Relaxed structures: C20H8S2

In C20H8S2, every S atom was replaced by O or Se. Each began in the structure of C20H8S2, and the atoms and the lattice relaxed within its symmetry.

C20H8S2 (P21/c), relaxed in HSE06+D3 (VASP):
{"group": "P2_1/c", "cell": {"a": 9.641, "b": 4.44, "c": 16.998, "beta": 115.74}, "sites": [["C", "4e", 0.1757, 0.6529, 0.8173], ["C", "4e", 0.2029, 0.6541, 0.3888], ["C", "4e", 0.2434, 0.195, 0.0167], ["C", "4e", 0.2614, 0.1098, 0.5864], ["C", "4e", 0.2978, 0.5414, 0.8032], ["C", "4e", 0.3544, 0.5855, 0.442], ["C", "4e", 0.3765, 0.1058, 0.0121], ["C", "4e", 0.4072, 0.0182, 0.646], ["C", "4e", 0.4549, 0.6127, 0.8585], ["C", "4e", 0.4772, 0.6959, 0.4283], ["H", "4e", 0.0596, 0.5875, 0.7729], ["H", "4e", 0.1624, 0.026, 0.594], ["H", "4e", 0.2717, 0.1076, 0.248], ["H", "4e", 0.415, 0.6327, 0.1979], ["S", "4e", 0.0859, 0.029, 0.9295]]}

C20H8S2 (P21/c), relaxed in rVV10 (our DFT code):
{"group": "P2_1/c", "cell": {"a": 9.594, "b": 4.272, "c": 17.077, "beta": 115.94}, "sites": [["C", "4e", 0.1706, 0.6435, 0.8144], ["C", "4e", 0.1986, 0.6603, 0.3871], ["C", "4e", 0.2402, 0.201, 0.0176], ["C", "4e", 0.2583, 0.0997, 0.5882], ["C", "4e", 0.2947, 0.5298, 0.8], ["C", "4e", 0.3521, 0.5882, 0.4413], ["C", "4e", 0.3747, 0.1086, 0.0122], ["C", "4e", 0.4069, 0.0056, 0.6487], ["C", "4e", 0.4538, 0.6024, 0.8564], ["C", "4e", 0.4767, 0.7011, 0.4275], ["H", "4e", 0.0529, 0.5771, 0.7694], ["H", "4e", 0.1582, 0.0145, 0.5961], ["H", "4e", 0.2685, 0.1215, 0.2437], ["H", "4e", 0.4153, 0.6487, 0.2014], ["S", "4e", 0.078, 0.0281, 0.9286]]}

C20H8S2 (P21/c), relaxed in r2SCAN+D3(BJ) (our DFT code):
{"group": "P2_1/c", "cell": {"a": 9.616, "b": 4.276, "c": 17.057, "beta": 116.15}, "sites": [["C", "4e", 0.1726, 0.6425, 0.8155], ["C", "4e", 0.2005, 0.6612, 0.3877], ["C", "4e", 0.242, 0.1985, 0.0171], ["C", "4e", 0.2602, 0.102, 0.5871], ["C", "4e", 0.2958, 0.5299, 0.8013], ["C", "4e", 0.3532, 0.5888, 0.4416], ["C", "4e", 0.3757, 0.1075, 0.012], ["C", "4e", 0.4077, 0.0072, 0.6474], ["C", "4e", 0.4539, 0.6033, 0.8573], ["C", "4e", 0.4767, 0.7007, 0.4279], ["H", "4e", 0.0558, 0.5751, 0.7707], ["H", "4e", 0.1609, 0.0172, 0.5949], ["H", "4e", 0.2695, 0.1213, 0.2455], ["H", "4e", 0.416, 0.6477, 0.1995], ["S", "4e", 0.0817, 0.0256, 0.9287]]}

C20H8S2 (P21/c), relaxed in r2SCAN+D3(BJ)-ATM (our DFT code):
{"group": "P2_1/c", "cell": {"a": 9.647, "b": 4.312, "c": 17.075, "beta": 116.17}, "sites": [["C", "4e", 0.174, 0.6406, 0.8164], ["C", "4e", 0.2016, 0.6625, 0.3881], ["C", "4e", 0.2426, 0.1978, 0.0166], ["C", "4e", 0.2605, 0.1024, 0.5862], ["C", "4e", 0.297, 0.5282, 0.8025], ["C", "4e", 0.3538, 0.5896, 0.4419], ["C", "4e", 0.376, 0.1072, 0.0118], ["C", "4e", 0.4074, 0.007, 0.6462], ["C", "4e", 0.4545, 0.6024, 0.8583], ["C", "4e", 0.477, 0.7012, 0.4284], ["H", "4e", 0.0577, 0.5728, 0.7718], ["H", "4e", 0.1613, 0.018, 0.5938], ["H", "4e", 0.2709, 0.1235, 0.2471], ["H", "4e", 0.4155, 0.6478, 0.1981], ["S", "4e", 0.0829, 0.0242, 0.9288]]}

C20H8O2 (P21/c), unstable to distortion according to a learned potential, relaxed in rVV10 (our DFT code):
{"group": "P2_1/c", "cell": {"a": 8.641, "b": 4.397, "c": 16.191, "beta": 112.39}, "sites": [["C", "4e", 0.146, 0.6532, 0.825], ["C", "4e", 0.1799, 0.6381, 0.3975], ["C", "4e", 0.214, 0.199, 0.0127], ["C", "4e", 0.2228, 0.0912, 0.5819], ["C", "4e", 0.2813, 0.5224, 0.8069], ["C", "4e", 0.3462, 0.586, 0.444], ["C", "4e", 0.3666, 0.1161, 0.0133], ["C", "4e", 0.3822, 0.5105, 0.1432], ["C", "4e", 0.4575, 0.585, 0.8582], ["C", "4e", 0.4784, 0.7109, 0.4277], ["H", "4e", 0.0193, 0.5849, 0.7826], ["H", "4e", 0.112, 0.5009, 0.0896], ["H", "4e", 0.2468, 0.1349, 0.2506], ["H", "4e", 0.3792, 0.6721, 0.1937], ["O", "4e", 0.0883, 0.0409, 0.9387]]}

C20H8O2 (P21/c), unstable to distortion according to a learned potential, relaxed in r2SCAN+D3(BJ) (our DFT code):
{"group": "P2_1/c", "cell": {"a": 8.66, "b": 4.391, "c": 16.219, "beta": 112.83}, "sites": [["C", "4e", 0.1475, 0.6488, 0.8266], ["C", "4e", 0.1815, 0.6427, 0.3987], ["C", "4e", 0.2156, 0.1926, 0.0123], ["C", "4e", 0.2244, 0.0974, 0.5809], ["C", "4e", 0.2819, 0.5208, 0.8086], ["C", "4e", 0.3471, 0.5889, 0.4446], ["C", "4e", 0.3676, 0.1133, 0.0132], ["C", "4e", 0.3829, 0.5069, 0.1418], ["C", "4e", 0.4574, 0.5854, 0.8594], ["C", "4e", 0.4783, 0.7109, 0.4282], ["H", "4e", 0.0218, 0.5789, 0.7843], ["H", "4e", 0.1144, 0.0075, 0.5886], ["H", "4e", 0.2471, 0.1363, 0.2527], ["H", "4e", 0.3795, 0.6685, 0.1916], ["O", "4e", 0.0917, 0.0334, 0.9395]]}

C20H8O2 (P21/c), unstable to distortion according to a learned potential, relaxed in r2SCAN+D3(BJ)-ATM (our DFT code):
{"group": "P2_1/c", "cell": {"a": 8.687, "b": 4.404, "c": 16.305, "beta": 112.8}, "sites": [["C", "4e", 0.1488, 0.6511, 0.8272], ["C", "4e", 0.1826, 0.6414, 0.399], ["C", "4e", 0.2165, 0.1922, 0.0122], ["C", "4e", 0.2251, 0.0989, 0.5805], ["C", "4e", 0.2828, 0.5235, 0.8093], ["C", "4e", 0.3477, 0.5881, 0.4447], ["C", "4e", 0.368, 0.1131, 0.0131], ["C", "4e", 0.3831, 0.5047, 0.1412], ["C", "4e", 0.4578, 0.5875, 0.86], ["C", "4e", 0.4785, 0.7098, 0.4286], ["H", "4e", 0.0235, 0.5817, 0.785], ["H", "4e", 0.1154, 0.0093, 0.588], ["H", "4e", 0.2481, 0.133, 0.2537], ["H", "4e", 0.3797, 0.6656, 0.1907], ["O", "4e", 0.0931, 0.0339, 0.9396]]}

C20H8Se2 (P21/c), relaxed in rVV10 (our DFT code):
{"group": "P2_1/c", "cell": {"a": 9.877, "b": 4.163, "c": 17.643, "beta": 116.49}, "sites": [["C", "4e", 0.177, 0.6587, 0.8118], ["C", "4e", 0.2045, 0.6557, 0.3845], ["C", "4e", 0.2495, 0.2021, 0.0213], ["C", "4e", 0.2694, 0.1083, 0.5921], ["C", "4e", 0.298, 0.5512, 0.7977], ["C", "4e", 0.3534, 0.5828, 0.4407], ["C", "4e", 0.377, 0.1061, 0.0128], ["C", "4e", 0.4151, 0.0233, 0.6521], ["C", "4e", 0.4521, 0.6212, 0.855], ["C", "4e", 0.4759, 0.6911, 0.427], ["H", "4e", 0.0619, 0.5964, 0.7665], ["H", "4e", 0.1725, 0.0241, 0.6006], ["H", "4e", 0.2742, 0.0936, 0.2415], ["H", "4e", 0.427, 0.6243, 0.2057], ["Se", "4e", 0.0713, 0.0328, 0.9266]]}

C20H8Se2 (P21/c), relaxed in r2SCAN+D3(BJ) (our DFT code):
{"group": "P2_1/c", "cell": {"a": 9.896, "b": 4.159, "c": 17.645, "beta": 116.76}, "sites": [["C", "4e", 0.1779, 0.6588, 0.813], ["C", "4e", 0.2058, 0.6563, 0.3854], ["C", "4e", 0.2513, 0.1981, 0.0211], ["C", "4e", 0.2718, 0.1128, 0.5917], ["C", "4e", 0.2978, 0.5531, 0.7987], ["C", "4e", 0.3543, 0.5833, 0.4411], ["C", "4e", 0.3783, 0.1042, 0.0129], ["C", "4e", 0.4167, 0.0274, 0.6514], ["C", "4e", 0.4513, 0.6237, 0.8556], ["C", "4e", 0.4755, 0.6899, 0.4272], ["H", "4e", 0.0635, 0.5954, 0.7681], ["H", "4e", 0.1758, 0.0292, 0.6002], ["H", "4e", 0.2735, 0.091, 0.2428], ["H", "4e", 0.4288, 0.6197, 0.2047], ["Se", "4e", 0.0758, 0.0295, 0.9274]]}

C20H8Se2 (P21/c), relaxed in r2SCAN+D3(BJ)-ATM (our DFT code):
{"group": "P2_1/c", "cell": {"a": 9.922, "b": 4.186, "c": 17.706, "beta": 116.69}, "sites": [["C", "4e", 0.1793, 0.6617, 0.8136], ["C", "4e", 0.2069, 0.6546, 0.3857], ["C", "4e", 0.2518, 0.1976, 0.0209], ["C", "4e", 0.2719, 0.1146, 0.5912], ["C", "4e", 0.299, 0.5562, 0.7995], ["C", "4e", 0.3548, 0.5825, 0.4413], ["C", "4e", 0.3785, 0.1039, 0.0127], ["C", "4e", 0.4164, 0.0301, 0.6507], ["C", "4e", 0.4519, 0.6261, 0.8562], ["C", "4e", 0.4758, 0.6887, 0.4275], ["H", "4e", 0.0653, 0.5991, 0.7688], ["H", "4e", 0.1761, 0.0315, 0.5995], ["H", "4e", 0.2749, 0.087, 0.2438], ["H", "4e", 0.4282, 0.616, 0.2038], ["Se", "4e", 0.0771, 0.0305, 0.9274]]}
